Relaxed structures: TiHfCN

In TiHfCN, one C atom in 12 (site 1 of 3) was replaced by B, O or P. All runs used one cell of 48 atoms, in which the atoms and the lattice relaxed.

TiHfCN (P4mm), relaxed in r2SCAN:
{"group": "P4mm", "cell": {"a": 3.141, "c": 13.412}, "sites": [["C", "1a", 0, 0, 0.1669], ["C", "1a", 0, 0, 0.501], ["C", "1b", 0.5, 0.5, 0.9964], ["Hf", "1a", 0, 0, 0.3329], ["Hf", "1a", 0, 0, 0.667], ["Hf", "1a", 0, 0, 0.9985], ["N", "1a", 0, 0, 0.8321], ["N", "1b", 0.5, 0.5, 0.3342], ["N", "1b", 0.5, 0.5, 0.6699], ["Ti", "1b", 0.5, 0.5, 0.1625], ["Ti", "1b", 0.5, 0.5, 0.5006], ["Ti", "1b", 0.5, 0.5, 0.838]]}

TiHfCN (P4mm), relaxed in PBEsol:
{"group": "P4mm", "cell": {"a": 3.122, "c": 13.31}, "sites": [["C", "1a", 0, 0, 0.1668], ["C", "1a", 0, 0, 0.5009], ["C", "1b", 0.5, 0.5, 0.9968], ["Hf", "1a", 0, 0, 0.333], ["Hf", "1a", 0, 0, 0.6674], ["Hf", "1a", 0, 0, 0.9984], ["N", "1a", 0, 0, 0.8324], ["N", "1b", 0.5, 0.5, 0.3342], ["N", "1b", 0.5, 0.5, 0.6693], ["Ti", "1b", 0.5, 0.5, 0.1634], ["Ti", "1b", 0.5, 0.5, 0.5005], ["Ti", "1b", 0.5, 0.5, 0.837]]}

TiHfCN (P4mm), relaxed in HSE06:
{"group": "P4mm", "cell": {"a": 3.131, "c": 13.392}, "sites": [["C", "1a", 0, 0, 0.1667], ["C", "1a", 0, 0, 0.501], ["C", "1b", 0.5, 0.5, 0.9959], ["Hf", "1a", 0, 0, 0.3329], ["Hf", "1a", 0, 0, 0.6671], ["Hf", "1a", 0, 0, 0.9984], ["N", "1a", 0, 0, 0.8323], ["N", "1b", 0.5, 0.5, 0.334], ["N", "1b", 0.5, 0.5, 0.6706], ["Ti", "1b", 0.5, 0.5, 0.1619], ["Ti", "1b", 0.5, 0.5, 0.5007], ["Ti", "1b", 0.5, 0.5, 0.8386]]}

B substituting for C (site 1 of 3) in TiHfCN (P4mm), 1 in 12, relaxed in r2SCAN:
{"group": "I4mm", "cell": {"a": 6.295, "c": 26.836}, "sites": [["B", "2a", 0, 0, 0.2516], ["C", "2a", 0, 0, 0.7522], ["C", "4b", 0, 0.5, 0.2519], ["C", "8c", 0.2493, 0.2493, 0.6663], ["C", "8c", 0.25, 0.25, 0.4995], ["Hf", "8c", 0.248, 0.248, 0.7509], ["Hf", "8c", 0.2499, 0.2499, 0.4163], ["Hf", "8c", 0.25, 0.25, 0.5836], ["N", "2a", 0, 0, 0.0825], ["N", "2a", 0, 0, 0.4157], ["N", "2a", 0, 0, 0.5826], ["N", "2a", 0, 0, 0.9154], ["N", "4b", 0, 0.5, 0.0827], ["N", "4b", 0, 0.5, 0.4153], ["N", "8c", 0.249, 0.249, 0.8342], ["Ti", "2a", 0, 0, 0.1675], ["Ti", "2a", 0, 0, 0.3314], ["Ti", "2a", 0, 0, 0.5], ["Ti", "2a", 0, 0, 0.6679], ["Ti", "2a", 0, 0, 0.8317], ["Ti", "2a", 0, 0, 0.9998], ["Ti", "4b", 0, 0.5, 0.1688], ["Ti", "4b", 0, 0.5, 0.331], ["Ti", "4b", 0, 0.5, 0.4997]]}

B substituting for C (site 1 of 3) in TiHfCN (P4mm), 1 in 12, relaxed in PBEsol:
{"group": "I4mm", "cell": {"a": 6.255, "c": 26.637}, "sites": [["B", "2a", 0, 0, 0.2514], ["C", "2a", 0, 0, 0.7519], ["C", "4b", 0, 0.5, 0.2516], ["C", "8c", 0.2494, 0.2494, 0.6664], ["C", "8c", 0.25, 0.25, 0.4995], ["Hf", "8c", 0.2476, 0.2476, 0.7509], ["Hf", "8c", 0.2499, 0.2499, 0.5835], ["Hf", "8c", 0.2499, 0.2499, 0.4162], ["N", "2a", 0, 0, 0.0825], ["N", "2a", 0, 0, 0.416], ["N", "2a", 0, 0, 0.5827], ["N", "2a", 0, 0, 0.9157], ["N", "4b", 0, 0.5, 0.0827], ["N", "4b", 0, 0.5, 0.4155], ["N", "8c", 0.2492, 0.2492, 0.834], ["Ti", "2a", 0, 0, 0.1668], ["Ti", "2a", 0, 0, 0.3323], ["Ti", "2a", 0, 0, 0.5], ["Ti", "2a", 0, 0, 0.6675], ["Ti", "2a", 0, 0, 0.8322], ["Ti", "2a", 0, 0, 0.9998], ["Ti", "4b", 0, 0.5, 0.1683], ["Ti", "4b", 0, 0.5, 0.3315], ["Ti", "4b", 0, 0.5, 0.4997]]}

B substituting for C (site 1 of 3) in TiHfCN (P4mm), 1 in 12, relaxed in HSE06:
{"group": "I4mm", "cell": {"a": 6.275, "c": 26.785}, "sites": [["B", "2a", 0, 0, 0.2519], ["C", "2a", 0, 0, 0.7525], ["C", "4b", 0, 0.5, 0.2521], ["C", "8c", 0.2492, 0.2492, 0.6665], ["C", "8c", 0.25, 0.25, 0.9995], ["Hf", "8c", 0.248, 0.248, 0.751], ["Hf", "8c", 0.2499, 0.2499, 0.4162], ["Hf", "8c", 0.25, 0.25, 0.5836], ["N", "2a", 0, 0, 0.0825], ["N", "2a", 0, 0, 0.4155], ["N", "2a", 0, 0, 0.5827], ["N", "2a", 0, 0, 0.9151], ["N", "4b", 0, 0.5, 0.0827], ["N", "4b", 0, 0.5, 0.415], ["N", "8c", 0.2489, 0.2489, 0.8341], ["Ti", "2a", 0, 0, 0.1676], ["Ti", "2a", 0, 0, 0.3311], ["Ti", "2a", 0, 0, 0.4999], ["Ti", "2a", 0, 0, 0.6681], ["Ti", "2a", 0, 0, 0.8314], ["Ti", "2a", 0, 0, 0.9998], ["Ti", "4b", 0, 0.5, 0.1691], ["Ti", "4b", 0, 0.5, 0.3308], ["Ti", "4b", 0, 0.5, 0.4996]]}

O substituting for C (site 1 of 3) in TiHfCN (P4mm), 1 in 12, relaxed in r2SCAN:
{"group": "I4mm", "cell": {"a": 6.273, "c": 26.841}, "sites": [["C", "2a", 0, 0, 0.7512], ["C", "4b", 0, 0.5, 0.2514], ["C", "8c", 0.2473, 0.2473, 0.1666], ["C", "8c", 0.2493, 0.2493, 0.9994], ["Hf", "8c", 0.2472, 0.2472, 0.7506], ["Hf", "8c", 0.2482, 0.2482, 0.5832], ["Hf", "8c", 0.249, 0.249, 0.9165], ["N", "2a", 0, 0, 0.0838], ["N", "2a", 0, 0, 0.416], ["N", "2a", 0, 0, 0.5832], ["N", "2a", 0, 0, 0.9153], ["N", "4b", 0, 0.5, 0.0823], ["N", "4b", 0, 0.5, 0.4155], ["N", "8c", 0.2472, 0.2472, 0.3338], ["O", "2a", 0, 0, 0.2537], ["Ti", "2a", 0, 0, 0], ["Ti", "2a", 0, 0, 0.1624], ["Ti", "2a", 0, 0, 0.338], ["Ti", "2a", 0, 0, 0.4981], ["Ti", "2a", 0, 0, 0.6685], ["Ti", "2a", 0, 0, 0.8318], ["Ti", "4b", 0, 0.5, 0.1688], ["Ti", "4b", 0, 0.5, 0.3309], ["Ti", "4b", 0, 0.5, 0.4999]]}

O substituting for C (site 1 of 3) in TiHfCN (P4mm), 1 in 12, relaxed in PBEsol:
{"group": "I4mm", "cell": {"a": 6.234, "c": 26.647}, "sites": [["C", "2a", 0, 0, 0.7511], ["C", "4b", 0, 0.5, 0.2513], ["C", "8c", 0.2476, 0.2476, 0.1667], ["C", "8c", 0.2494, 0.2494, 0.9995], ["Hf", "8c", 0.2476, 0.2476, 0.7507], ["Hf", "8c", 0.2484, 0.2484, 0.5832], ["Hf", "8c", 0.2491, 0.2491, 0.9164], ["N", "2a", 0, 0, 0.0836], ["N", "2a", 0, 0, 0.4162], ["N", "2a", 0, 0, 0.5832], ["N", "2a", 0, 0, 0.9156], ["N", "4b", 0, 0.5, 0.0823], ["N", "4b", 0, 0.5, 0.4157], ["N", "8c", 0.2475, 0.2475, 0.3337], ["O", "2a", 0, 0, 0.2532], ["Ti", "2a", 0, 0, 0], ["Ti", "2a", 0, 0, 0.1626], ["Ti", "2a", 0, 0, 0.3379], ["Ti", "2a", 0, 0, 0.4983], ["Ti", "2a", 0, 0, 0.6681], ["Ti", "2a", 0, 0, 0.8321], ["Ti", "4b", 0, 0.5, 0.1683], ["Ti", "4b", 0, 0.5, 0.3314], ["Ti", "4b", 0, 0.5, 0.4999]]}

O substituting for C (site 1 of 3) in TiHfCN (P4mm), 1 in 12, relaxed in HSE06:
{"group": "I4mm", "cell": {"a": 6.253, "c": 26.79}, "sites": [["C", "2a", 0, 0, 0.7512], ["C", "4b", 0, 0.5, 0.2515], ["C", "8c", 0.2469, 0.2469, 0.1667], ["C", "8c", 0.249, 0.249, 0.9994], ["Hf", "8c", 0.2473, 0.2473, 0.7508], ["Hf", "8c", 0.2479, 0.2479, 0.5832], ["Hf", "8c", 0.2491, 0.2491, 0.9164], ["N", "2a", 0, 0, 0.0839], ["N", "2a", 0, 0, 0.416], ["N", "2a", 0, 0, 0.5834], ["N", "2a", 0, 0, 0.9152], ["N", "4b", 0, 0.5, 0.0821], ["N", "4b", 0, 0.5, 0.4154], ["N", "8c", 0.2468, 0.2468, 0.3338], ["O", "2a", 0, 0, 0.254], ["Ti", "2a", 0, 0, 0.1622], ["Ti", "2a", 0, 0, 0.3385], ["Ti", "2a", 0, 0, 0.4977], ["Ti", "2a", 0, 0, 0.6689], ["Ti", "2a", 0, 0, 0.8315], ["Ti", "2a", 0, 0, 0.9999], ["Ti", "4b", 0, 0.5, 0.1691], ["Ti", "4b", 0, 0.5, 0.3306], ["Ti", "4b", 0, 0.5, 0.4998]]}

P substituting for C (site 1 of 3) in TiHfCN (P4mm), 1 in 12, relaxed in r2SCAN:
{"group": "I4mm", "cell": {"a": 6.336, "c": 26.899}, "sites": [["C", "2a", 0, 0, 0.7514], ["C", "4b", 0, 0.5, 0.2519], ["C", "8c", 0.2494, 0.2494, 0.6657], ["C", "8c", 0.2497, 0.2497, 0.9995], ["Hf", "8c", 0.2388, 0.2388, 0.7507], ["Hf", "8c", 0.2488, 0.2488, 0.5828], ["Hf", "8c", 0.2493, 0.2493, 0.917], ["N", "2a", 0, 0, 0.0823], ["N", "2a", 0, 0, 0.4167], ["N", "2a", 0, 0, 0.5827], ["N", "2a", 0, 0, 0.916], ["N", "4b", 0, 0.5, 0.0823], ["N", "4b", 0, 0.5, 0.4157], ["N", "8c", 0.2483, 0.2483, 0.8349], ["P", "2a", 0, 0, 0.2504], ["Ti", "2a", 0, 0, 0.1624], ["Ti", "2a", 0, 0, 0.3377], ["Ti", "2a", 0, 0, 0.4991], ["Ti", "2a", 0, 0, 0.6665], ["Ti", "2a", 0, 0, 0.8334], ["Ti", "2a", 0, 0, 0.9999], ["Ti", "4b", 0, 0.5, 0.1677], ["Ti", "4b", 0, 0.5, 0.3318], ["Ti", "4b", 0, 0.5, 0.4999]]}

P substituting for C (site 1 of 3) in TiHfCN (P4mm), 1 in 12, relaxed in PBEsol:
{"group": "I4mm", "cell": {"a": 6.296, "c": 26.695}, "sites": [["C", "2a", 0, 0, 0.7512], ["C", "4b", 0, 0.5, 0.2517], ["C", "8c", 0.2496, 0.2496, 0.6659], ["C", "8c", 0.2497, 0.2497, 0.9996], ["Hf", "8c", 0.2387, 0.2387, 0.7509], ["Hf", "8c", 0.2488, 0.2488, 0.5829], ["Hf", "8c", 0.2494, 0.2494, 0.9168], ["N", "2a", 0, 0, 0.082], ["N", "2a", 0, 0, 0.417], ["N", "2a", 0, 0, 0.5827], ["N", "2a", 0, 0, 0.9162], ["N", "4b", 0, 0.5, 0.0824], ["N", "4b", 0, 0.5, 0.4159], ["N", "8c", 0.2488, 0.2488, 0.8347], ["P", "2a", 0, 0, 0.2501], ["Ti", "2a", 0, 0, 0.1621], ["Ti", "2a", 0, 0, 0.3377], ["Ti", "2a", 0, 0, 0.4992], ["Ti", "2a", 0, 0, 0.6663], ["Ti", "2a", 0, 0, 0.8337], ["Ti", "2a", 0, 0, 0.9999], ["Ti", "4b", 0, 0.5, 0.1674], ["Ti", "4b", 0, 0.5, 0.3322], ["Ti", "4b", 0, 0.5, 0.4999]]}

P substituting for C (site 1 of 3) in TiHfCN (P4mm), 1 in 12, relaxed in HSE06:
{"group": "I4mm", "cell": {"a": 6.315, "c": 26.847}, "sites": [["C", "2a", 0, 0, 0.7514], ["C", "4b", 0, 0.5, 0.2522], ["C", "8c", 0.2495, 0.2495, 0.9995], ["C", "8c", 0.2497, 0.2497, 0.6659], ["Hf", "8c", 0.2387, 0.2387, 0.7509], ["Hf", "8c", 0.2486, 0.2486, 0.5829], ["Hf", "8c", 0.2494, 0.2494, 0.9169], ["N", "2a", 0, 0, 0.0825], ["N", "2a", 0, 0, 0.4164], ["N", "2a", 0, 0, 0.5828], ["N", "2a", 0, 0, 0.9158], ["N", "4b", 0, 0.5, 0.0824], ["N", "4b", 0, 0.5, 0.4154], ["N", "8c", 0.2483, 0.2483, 0.8348], ["P", "2a", 0, 0, 0.2505], ["Ti", "2a", 0, 0, 0.1626], ["Ti", "2a", 0, 0, 0.3377], ["Ti", "2a", 0, 0, 0.4988], ["Ti", "2a", 0, 0, 0.667], ["Ti", "2a", 0, 0, 0.833], ["Ti", "2a", 0, 0, 0.9998], ["Ti", "4b", 0, 0.5, 0.168], ["Ti", "4b", 0, 0.5, 0.3314], ["Ti", "4b", 0, 0.5, 0.4998]]}
